Relaxed structures: SnSiGe2

The amount of Sb in SnSiGe2 was varied, by putting it in place of one Sn atom (site 1 of 2) in cells of 32 and 16 atoms. In each cell the atoms and the lattice relaxed.

SnSiGe2 (P-4m2), relaxed in vdW-DF3-opt1 (Quantum ESPRESSO):
{"group": "P-4m2", "cell": {"a": 4.109, "c": 23.287}, "sites": [["Ge", "1b", 0.5, 0.5, 0], ["Ge", "1c", 0.5, 0.5, 0.5], ["Ge", "2e", 0, 0, 0.1138], ["Ge", "2e", 0, 0, 0.3639], ["Ge", "2f", 0.5, 0.5, 0.2274], ["Si", "2g", 0, 0.5, 0.171], ["Si", "2g", 0, 0.5, 0.9431], ["Sn", "2g", 0, 0.5, 0.4319], ["Sn", "2g", 0, 0.5, 0.704]]}

SnSiGe2 (P-4m2), relaxed in LDA (GPAW):
{"group": "P-4m2", "cell": {"a": 4.083, "c": 23.108}, "sites": [["Ge", "1b", 0.5, 0.5, 0], ["Ge", "1c", 0.5, 0.5, 0.5], ["Ge", "2e", 0, 0, 0.1139], ["Ge", "2e", 0, 0, 0.3639], ["Ge", "2f", 0.5, 0.5, 0.2276], ["Si", "2g", 0, 0.5, 0.171], ["Si", "2g", 0, 0.5, 0.9431], ["Sn", "2g", 0, 0.5, 0.432], ["Sn", "2g", 0, 0.5, 0.7039]]}

SnSiGe2 (P-4m2), relaxed in r2SCAN+rVV10 (our DFT code):
{"group": "P-4m2", "cell": {"a": 4.105, "c": 23.318}, "sites": [["Ge", "1b", 0.5, 0.5, 0], ["Ge", "1c", 0.5, 0.5, 0.5], ["Ge", "2e", 0, 0, 0.1138], ["Ge", "2e", 0, 0, 0.3639], ["Ge", "2f", 0.5, 0.5, 0.2272], ["Si", "2g", 0, 0.5, 0.171], ["Si", "2g", 0, 0.5, 0.9431], ["Sn", "2g", 0, 0.5, 0.4319], ["Sn", "2g", 0, 0.5, 0.704]]}

SnSiGe2 (P-4m2), relaxed in HSE06 (our DFT code):
{"group": "P-4m2", "cell": {"a": 4.123, "c": 23.407}, "sites": [["Ge", "1b", 0.5, 0.5, 0], ["Ge", "1c", 0.5, 0.5, 0.5], ["Ge", "2e", 0, 0, 0.1145], ["Ge", "2e", 0, 0, 0.3644], ["Ge", "2f", 0.5, 0.5, 0.2283], ["Si", "2g", 0, 0.5, 0.1717], ["Si", "2g", 0, 0.5, 0.9427], ["Sn", "2g", 0, 0.5, 0.4322], ["Sn", "2g", 0, 0.5, 0.7033]]}

Sb substituting for Sn (site 1 of 2) in SnSiGe2 (P-4m2), 12.5% Sb, relaxed in r2SCAN (our DFT code):
32
Lattice="4.1246 4.1328 0 -4.1246 4.1328 0 0 -4.1328 23.4256" pbc="T T T"
Si 0 2.066 1.309
Si 0 6.199 1.321
Ge 0 0.01 2.634
Ge 0 4.123 2.634
Si -2.062 4.133 3.958
Si 2.062 4.133 3.958
Ge -2.037 2.066 5.259
Ge 2.037 2.066 5.259
Sn 0 2.066 6.905
Sb 0 6.199 6.907
Ge 0 0.027 8.536
Ge 0 4.106 8.536
Sn -2.062 4.133 10.144
Sn 2.062 4.133 10.144
Ge -2.053 2.066 11.733
Ge 2.053 2.066 11.733
Sn 0 -2.066 13.331
Sn 0 2.066 13.344
Ge 0 -0.003 14.926
Ge 0 4.136 14.926
Sn -2.062 0 16.52
Sn 2.062 0 16.52
Ge -2.061 2.066 18.123
Ge 2.061 2.066 18.123
Si 0 -2.066 19.439
Si 0 2.066 19.441
Ge 0 -0.001 20.77
Ge 0 4.134 20.77
Si -2.062 0 22.098
Si 2.062 0 22.098
Ge -2.061 2.066 23.418
Ge 2.061 2.066 23.418

Sb substituting for Sn (site 1 of 2) in SnSiGe2 (P-4m2), 12.5% Sb, relaxed in PBEsol (our DFT code):
32
Lattice="4.1195 4.1287 0 -4.1195 4.1287 0 0 -4.1287 23.3484" pbc="T T T"
Si 0 2.064 1.299
Si 0 6.193 1.316
Ge 0 0.012 2.618
Ge 0 4.117 2.618
Si -2.06 4.129 3.936
Si 2.06 4.129 3.936
Ge -2.035 2.064 5.23
Ge 2.035 2.064 5.23
Sn 0 2.064 6.873
Sb 0 6.193 6.875
Ge 0 0.026 8.502
Ge 0 4.103 8.502
Sn -2.06 4.129 10.108
Sn 2.06 4.129 10.108
Ge -2.045 2.064 11.695
Ge 2.045 2.064 11.695
Sn 0 -2.064 13.283
Sn 0 2.064 13.31
Ge 0 -0.008 14.882
Ge 0 4.137 14.882
Sn -2.06 0 16.475
Sn 2.06 0 16.475
Ge -2.057 2.064 18.075
Ge 2.057 2.064 18.075
Si 0 -2.064 19.383
Si 0 2.064 19.388
Ge 0 -0.002 20.708
Ge 0 4.131 20.708
Si -2.06 0 22.029
Si 2.06 0 22.029
Ge -2.056 2.064 23.341
Ge 2.056 2.064 23.341

Sb substituting for Sn (site 1 of 2) in SnSiGe2 (P-4m2), 12.5% Sb, relaxed in vdW-DF3-opt1 (Quantum ESPRESSO):
32
Lattice="4.1162 4.1279 0 -4.1162 4.1279 0 0 -4.1279 23.3164" pbc="T T T"
Si 0 2.064 1.302
Si 0 6.192 1.317
Ge 0 0.011 2.623
Ge 0 4.117 2.623
Si -2.058 4.128 3.942
Si 2.058 4.128 3.942
Ge -2.033 2.064 5.241
Ge 2.033 2.064 5.241
Sn 0 2.064 6.876
Sb 0 6.192 6.882
Ge 0 0.03 8.501
Ge 0 4.098 8.501
Sn -2.058 4.128 10.1
Sn 2.058 4.128 10.1
Ge -2.048 2.064 11.68
Ge 2.048 2.064 11.68
Sn 0 -2.064 13.267
Sn 0 2.064 13.283
Ge 0 -0.005 14.853
Ge 0 4.133 14.853
Sn -2.058 0 16.439
Sn 2.058 0 16.439
Ge -2.056 2.064 18.03
Ge 2.056 2.064 18.03
Si 0 -2.064 19.343
Si 0 2.064 19.347
Ge 0 -0.002 20.67
Ge 0 4.13 20.67
Si -2.058 0 21.994
Si 2.058 0 21.994
Ge -2.055 2.064 23.309
Ge 2.055 2.064 23.309

Sb substituting for Sn (site 1 of 2) in SnSiGe2 (P-4m2), 12.5% Sb, relaxed in r2SCAN+rVV10 (our DFT code):
32
Lattice="4.1104 4.1154 0 -4.1104 4.1154 0 0 -4.1154 23.3436" pbc="T T T"
Si 0 2.058 1.304
Si 0 6.173 1.316
Ge 0 0.01 2.626
Ge 0 4.106 2.626
Si -2.055 4.115 3.945
Si 2.055 4.115 3.945
Ge -2.028 2.058 5.243
Ge 2.028 2.058 5.243
Sn 0 2.058 6.884
Sb 0 6.173 6.883
Ge 0 0.025 8.507
Ge 0 4.091 8.507
Sn -2.055 4.115 10.108
Sn 2.055 4.115 10.108
Ge -2.044 2.058 11.692
Ge 2.044 2.058 11.692
Sn 0 -2.058 13.28
Sn 0 2.058 13.299
Ge 0 -0.005 14.873
Ge 0 4.121 14.873
Sn -2.055 0 16.46
Sn 2.055 0 16.46
Ge -2.054 2.058 18.06
Ge 2.054 2.058 18.06
Si 0 -2.058 19.369
Si 0 2.058 19.371
Ge 0 -0.001 20.697
Ge 0 4.117 20.697
Si -2.055 0 22.02
Si 2.055 0 22.02
Ge -2.054 2.058 23.337
Ge 2.054 2.058 23.337

Sb substituting for Sn (site 1 of 2) in SnSiGe2 (P-4m2), 12.5% Sb, relaxed in HSE06 (our DFT code):
32
Lattice="4.1248 4.1354 0 -4.1248 4.1354 0 0 -4.1354 23.4237" pbc="T T T"
Si 0 2.068 1.316
Si 0 6.203 1.328
Ge 0 0.01 2.64
Ge 0 4.126 2.64
Si -2.062 4.135 3.965
Si 2.062 4.135 3.965
Ge -2.038 2.068 5.267
Ge 2.038 2.068 5.267
Sn 0 2.068 6.908
Sb 0 6.203 6.911
Ge 0 0.027 8.535
Ge 0 4.109 8.535
Sn -2.062 4.135 10.142
Sn 2.062 4.135 10.142
Ge -2.056 2.068 11.729
Ge 2.056 2.068 11.729
Sn 0 -2.068 13.328
Sn 0 2.068 13.335
Ge 0 -0.002 14.917
Ge 0 4.137 14.917
Sn -2.062 0 16.511
Sn 2.062 0 16.511
Ge -2.062 2.068 18.112
Ge 2.062 2.068 18.112
Si 0 -2.068 19.434
Si 0 2.068 19.434
Ge 0 -0.001 20.766
Ge 0 4.136 20.766
Si -2.062 0 22.099
Si 2.062 0 22.099
Ge -2.061 2.068 23.421
Ge 2.061 2.068 23.421

Sb substituting for Sn (site 1 of 2) in SnSiGe2 (P-4m2), 12.5% Sb, relaxed in LDA (CP2K):
32
Lattice="4.0662 4.0701 0 -4.0662 4.0701 0 0 -4.0701 23.034" pbc="T T T"
Si 0 2.035 1.29
Si 0 6.105 1.3
Ge 0 0.009 2.601
Ge 0 4.061 2.601
Si -2.033 4.07 3.908
Si 2.033 4.07 3.908
Ge -2 2.035 5.199
Ge 2 2.035 5.199
Sn 0 2.035 6.813
Sb 0 6.105 6.818
Ge 0 0.035 8.421
Ge 0 4.035 8.421
Sn -2.033 4.07 9.989
Sn 2.033 4.07 9.989
Ge -2.025 2.035 11.543
Ge 2.025 2.035 11.543
Sn 0 -2.035 13.104
Sn 0 2.035 13.115
Ge 0 -0.003 14.663
Ge 0 4.073 14.663
Sn -2.033 0 16.221
Sn 2.033 0 16.221
Ge -2.033 2.035 17.788
Ge 2.033 2.035 17.788
Si 0 -2.035 19.09
Si 0 2.035 19.091
Ge 0 -0.001 20.406
Ge 0 4.071 20.406
Si -2.033 0 21.718
Si 2.033 0 21.718
Ge -2.032 2.035 23.023
Ge 2.032 2.035 23.023

Sb substituting for Sn (site 1 of 2) in SnSiGe2 (P-4m2), 25% Sb, relaxed in r2SCAN (our DFT code) (doubtful):
16
Lattice="0 -4.1492 0 4.142 0 0 0 0 23.3882" pbc="T T T"
Si 0 -2.075 1.304
Ge 0 0 2.617
Si 2.071 0 3.922
Ge 2.071 -2.075 5.195
Sb 0 -2.075 6.867
Ge 0 0 8.528
Sn 2.071 0 10.146
Ge 2.071 -2.075 11.732
Sn 0 -2.075 13.334
Ge 0 0 14.918
Sn 2.071 0 16.51
Ge 2.071 -2.075 18.108
Si 0 -2.075 19.42
Ge 0 0 20.747
Si 2.071 0 22.068
Ge 2.071 -2.075 23.385

Sb substituting for Sn (site 1 of 2) in SnSiGe2 (P-4m2), 25% Sb, relaxed in PBEsol (our DFT code):
16
Lattice="0 -4.145 0 4.1424 0 0 0 0 23.2648" pbc="T T T"
Ge 2.071 -2.073 -0.002
Si 0 -2.073 1.293
Ge 0 0 2.596
Si 2.071 0 3.889
Ge 2.071 -2.073 5.159
Sb 0 -2.073 6.82
Ge 0 0 8.474
Sn 2.071 0 10.083
Ge 2.071 -2.073 11.668
Sn 0 -2.073 13.265
Ge 0 0 14.847
Sn 2.071 0 16.434
Ge 2.071 -2.073 18.029
Si 0 -2.073 19.329
Ge 0 0 20.646
Si 2.071 0 21.956

Sb substituting for Sn (site 1 of 2) in SnSiGe2 (P-4m2), 25% Sb, relaxed in vdW-DF3-opt1 (Quantum ESPRESSO):
16
Lattice="0 -4.1363 0 4.1393 0 0 0 0 23.2925" pbc="T T T"
Si 0 -2.068 1.296
Ge 0 0 2.608
Si 2.07 0 3.903
Ge 2.07 -2.068 5.182
Sb 0 -2.068 6.844
Ge 0 0 8.502
Sn 2.07 0 10.104
Ge 2.07 -2.068 11.688
Sn 0 -2.068 13.28
Ge 0 0 14.858
Sn 2.07 0 16.437
Ge 2.07 -2.068 18.027
Si 0 -2.068 19.335
Ge 0 0 20.66
Si 2.07 0 21.973
Ge 2.07 -2.068 23.29

Sb substituting for Sn (site 1 of 2) in SnSiGe2 (P-4m2), 25% Sb, relaxed in LDA (GPAW):
16
Lattice="0 -4.1132 0 4.1082 0 0 0 0 23.0827" pbc="T T T"
Si 0 -2.057 1.289
Ge 0 0 2.588
Si 2.054 0 3.88
Ge 2.054 -2.057 5.146
Sb 0 -2.057 6.79
Ge 0 0 8.427
Sn 2.054 0 10.014
Ge 2.054 -2.057 11.579
Sn 0 -2.057 13.155
Ge 0 0 14.717
Sn 2.054 0 16.284
Ge 2.054 -2.057 17.857
Si 0 -2.057 19.156
Ge 0 0 20.468
Si 2.054 0 21.775
Ge 2.054 -2.057 23.078

Sb substituting for Sn (site 1 of 2) in SnSiGe2 (P-4m2), 25% Sb, relaxed in r2SCAN+rVV10 (our DFT code):
16
Lattice="0 -4.1362 0 4.1287 0 0 0 0 23.288" pbc="T T T"
Ge 2.064 -2.068 -0.002
Si 0 -2.068 1.299
Ge 0 0 2.606
Si 2.064 0 3.906
Ge 2.064 -2.068 5.174
Sb 0 -2.068 6.838
Ge 0 0 8.49
Sn 2.064 0 10.1
Ge 2.064 -2.068 11.681
Sn 0 -2.068 13.276
Ge 0 0 14.854
Sn 2.064 0 16.439
Ge 2.064 -2.068 18.031
Si 0 -2.068 19.337
Ge 0 0 20.658
Si 2.064 0 21.974

Sb substituting for Sn (site 1 of 2) in SnSiGe2 (P-4m2), 25% Sb, relaxed in HSE06 (our DFT code):
16
Lattice="0 -4.1673 0 4.1264 0 0 0 0 23.3859" pbc="T T T"
Si 0 -2.084 1.322
Ge 0 0 2.625
Si 2.063 0 3.955
Ge 2.063 -2.084 5.218
Sb 0 -2.084 6.895
Ge 0 0 8.521
Sn 2.063 0 10.142
Ge 2.063 -2.084 11.72
Sn 0 -2.084 13.325
Ge 0 0 14.9
Sn 2.063 0 16.494
Ge 2.063 -2.084 18.082
Si 0 -2.084 19.405
Ge 0 0 20.731
Si 2.063 0 22.065
Ge 2.063 -2.084 23.379
